Relaxed structures: PtGe

Films of PtGe with (110) faces were cut to different thicknesses. Each has the bulk's composition, and bare surfaces. The in-plane lattice was held at the bulk's, and all atoms relaxed.

PtGe (Pnma), relaxed in r2SCAN:
{"group": "Pnma", "cell": {"a": 5.777, "b": 3.717, "c": 6.114}, "sites": [["Ge", "4c", 0.1866, 0.75, 0.5873], ["Pt", "4c", 0.0028, 0.25, 0.8068]]}

The (110) surface of PtGe (Pnma), 4.7 Å film, relaxed in r2SCAN:
12
Lattice="6.8688 0 0 0 6.1145 0 0 0 17.2692" pbc="T T F"
Ge 6.113 0.378 6.76
Ge 0.797 3.631 7.356
Pt 5.31 4.358 7.504
Pt 1.394 1.257 7.55
Ge 3.575 2.53 7.587
Pt 2.735 4.844 8.475
Pt 5.769 1.786 8.794
Pt 0.241 4.314 9.719
Ge 4.928 5.587 9.682
Pt 3.194 1.301 9.765
Ge 0.837 0.574 9.913
Ge 2.391 3.435 10.509

The (110) surface of PtGe (Pnma), 4.7 Å film, relaxed in PBEsol:
12
Lattice="6.8359 0 0 0 6.0685 0 0 0 17.2692" pbc="T T F"
Ge 5.993 0.428 6.839
Ge 0.794 3.595 7.279
Ge 3.55 2.475 7.538
Pt 5.266 4.308 7.526
Pt 1.352 1.214 7.616
Pt 2.712 4.849 8.364
Pt 5.75 1.815 8.905
Pt 3.196 1.274 9.743
Pt 0.275 4.248 9.653
Ge 4.913 5.51 9.732
Ge 0.833 0.56 9.99
Ge 2.47 3.463 10.431

The (110) surface of PtGe (Pnma), 6.2 Å film, relaxed in r2SCAN:
16
Lattice="6.8688 0 0 0 6.1145 0 0 0 18.8283" pbc="T T F"
Ge 6.554 0.241 6.531
Pt 5.486 4.255 7.205
Pt 1.654 1.253 7.567
Ge 0.883 3.58 7.664
Ge 3.699 2.588 7.752
Pt 5.966 1.847 8.613
Pt 2.712 4.795 8.754
Ge 5.043 5.723 9.056
Ge 1.04 0.391 9.772
Pt 3.371 1.32 10.074
Pt 0.117 4.268 10.215
Ge 2.384 3.527 11.077
Ge 5.2 2.535 11.164
Pt 4.429 4.861 11.261
Pt 0.597 1.859 11.623
Ge 6.398 5.874 12.297

The (110) surface of PtGe (Pnma), 6.2 Å film, relaxed in PBEsol:
16
Lattice="6.8359 0 0 0 6.0685 0 0 0 18.8283" pbc="T T F"
Ge 6.548 0.244 6.557
Pt 5.468 4.211 7.184
Pt 1.68 1.198 7.601
Ge 0.906 3.544 7.661
Ge 3.692 2.575 7.784
Pt 5.967 1.869 8.645
Pt 2.715 4.785 8.75
Ge 5.044 5.694 9.026
Ge 1.01 0.375 9.802
Pt 3.339 1.283 10.079
Pt 0.087 4.2 10.184
Ge 2.362 3.493 11.044
Ge 5.148 2.524 11.167
Pt 4.374 4.871 11.227
Pt 0.586 1.858 11.644
Ge 6.342 5.825 12.271

The (110) surface of PtGe (Pnma), 7.8 Å film, relaxed in r2SCAN:
20
Lattice="6.8688 0 0 0 6.1145 0 0 0 20.3873" pbc="T T F"
Ge 6.453 0.378 6.601
Pt 5.569 4.299 7.286
Pt 1.698 1.305 7.544
Ge 0.997 3.643 7.477
Ge 3.813 2.565 7.64
Pt 2.807 4.887 8.57
Pt 6.103 1.833 8.703
Ge 5.21 5.611 9.277
Ge 1.131 0.381 9.785
Pt 3.531 1.268 9.899
Pt 0.132 4.325 10.488
Ge 2.532 3.438 10.602
Ge 5.322 2.553 11.11
Pt 4.428 4.89 11.684
Pt 0.856 1.83 11.817
Ge 6.718 5.623 12.747
Pt 1.964 4.362 12.843
Ge 2.666 0.586 12.911
Pt 4.962 1.242 13.101
Ge 4.079 3.435 13.787

The (110) surface of PtGe (Pnma), 7.8 Å film, relaxed in PBEsol:
20
Lattice="6.8359 0 0 0 6.0685 0 0 0 20.3873" pbc="T T F"
Ge 6.411 0.393 6.636
Pt 5.499 4.271 7.271
Pt 1.69 1.252 7.584
Ge 0.956 3.609 7.557
Ge 3.781 2.53 7.666
Pt 2.809 4.865 8.557
Pt 6.072 1.882 8.748
Ge 5.206 5.585 9.263
Ge 1.103 0.372 9.819
Pt 3.501 1.213 9.948
Pt 0.144 4.247 10.44
Ge 2.542 3.407 10.568
Ge 5.275 2.551 11.125
Pt 4.408 4.916 11.64
Pt 0.836 1.83 11.83
Ge 6.7 5.565 12.721
Ge 2.688 0.574 12.83
Pt 1.955 4.287 12.803
Pt 4.982 1.237 13.116
Ge 4.07 3.427 13.752

The (110) surface of PtGe (Pnma), 9.4 Å film, relaxed in r2SCAN:
24
Lattice="6.8688 0 0 0 6.1145 0 0 0 21.9463" pbc="T T F"
Ge 6.431 0.133 6.655
Pt 1.605 1.248 7.34
Pt 5.319 4.216 7.361
Ge 0.783 3.54 7.6
Ge 3.624 2.497 7.818
Pt 2.629 4.874 8.621
Pt 5.964 1.835 8.75
Ge 5.035 5.638 9.266
Ge 1.051 0.464 9.62
Pt 3.478 1.219 10.185
Pt 0.14 4.25 10.209
Ge 2.681 3.565 10.725
Ge 5.43 2.549 11.221
Pt 1.101 1.865 11.738
Pt 4.633 4.895 11.761
Ge 0.191 5.651 12.326
Ge 3.075 0.477 12.68
Pt 2.147 4.279 13.196
Pt 5.481 1.24 13.325
Ge 4.487 3.618 14.128
Ge 0.459 2.575 14.347
Pt 2.791 1.899 14.586
Pt 6.506 4.867 14.606
Ge 1.679 5.981 15.291

The (110) surface of PtGe (Pnma), 9.4 Å film, relaxed in PBEsol:
24
Lattice="6.8359 0 0 0 6.0685 0 0 0 21.9463" pbc="T T F"
Ge 6.372 0.169 6.7
Pt 1.615 1.205 7.368
Pt 5.297 4.177 7.362
Ge 0.802 3.519 7.58
Ge 3.616 2.467 7.841
Pt 2.646 4.853 8.591
Pt 5.952 1.842 8.768
Ge 5.032 5.588 9.282
Ge 1.047 0.451 9.646
Pt 3.454 1.19 10.187
Pt 0.159 4.19 10.192
Ge 2.678 3.547 10.704
Ge 5.394 2.522 11.242
Pt 1.077 1.878 11.755
Pt 4.618 4.879 11.759
Ge 0.189 5.618 12.3
Ge 3.04 0.481 12.664
Pt 2.12 4.227 13.178
Pt 5.426 1.216 13.356
Ge 4.456 3.601 14.105
Ge 0.434 2.55 14.366
Pt 2.775 1.892 14.584
Pt 6.457 4.864 14.578
Ge 1.7 5.899 15.247
